Ba2Bi2O2S3 (C2/m)

This crystal was modelled from Ba2Bi2O2Se3 (P21/c) by replacing Se by S.

We optimised the atoms and lattice with plane-wave r2SCAN, keeping the symmetry. We then ran the hybrid HSE06 on the result. For comparison we relaxed it with PBEsol and the machine-learned potential MACE-MPA-0.

Computing times, on virtual CPUs of a shared AMD EPYC server
Method | k-points | One run
r2SCAN | 6×6×6 | 84 s on 1 CPU
PBEsol | 6×6×6 | 60 s on 1 CPU
DD-r2SCANH | 4×4×4 | 80 s on 2 CPUs
HSE06 | 4×4×4 | 58 s on 2 CPUs
MACE-MPA-0 | n/a | under 1 s on 1 CPU
One run is the wall time to compute the 9-atom cell from scratch, at fixed geometry with those k-points, plus any analysis of its bands, orbitals and charges, which differs between methods. One run of DD-r2SCANH leaves out the run for its permittivity.

Spin-orbit coupling is left out of the properties listed below, though the crystal holds Bi. The formation energy's elemental references include the S8 molecule. A static permittivity above about 25 can be sensitive to the pseudopotential for Ba. Programs then differ by 10 to 40%, and two that agree can share an error.

{"space_group": "C2/m (No. 12)", "abc_angstrom": [13.702, 4.08, 9.839], "angles": [90, 125.13, 90], "sites": [["O", "4i", 0.3144, 0, 0.6569], ["S", "2a", 0, 0, 0], ["S", "4i", 0.3575, 0, 0.2742], ["Ba", "4i", 0.091, 0, 0.3885], ["Bi", "4i", 0.6868, 0, 0.1341]]}

Ba has 3 O at 2.59 to 2.65 and 1 S at 3.27 Å; Bi has 1 O at 2.07 and 4 S at 2.80 to 2.93 Å.

Property | r2SCAN | HSE06 | PBEsol | MACE-MPA-0
Band gap (eV) | 1.93 | 2.26 | 1.51 | n/a
Formation energy (eV/atom) | −1.730 | n/a | −1.593 | −1.575
Volume per atom (Å³) | 24.99 | n/a | 23.98 | 25.81
Mean static permittivity | n/a | n/a | 40.6 | n/a
Bulk modulus (GPa) | n/a | n/a | 46 | 38
Harmonic-mean electron mass (m_e) | 0.452 | n/a | 0.411 | n/a

In r2SCAN the gap is indirect; the valence edge is mainly S p.

At 0 K, r2SCAN finds no imaginary vibration at the zone centre.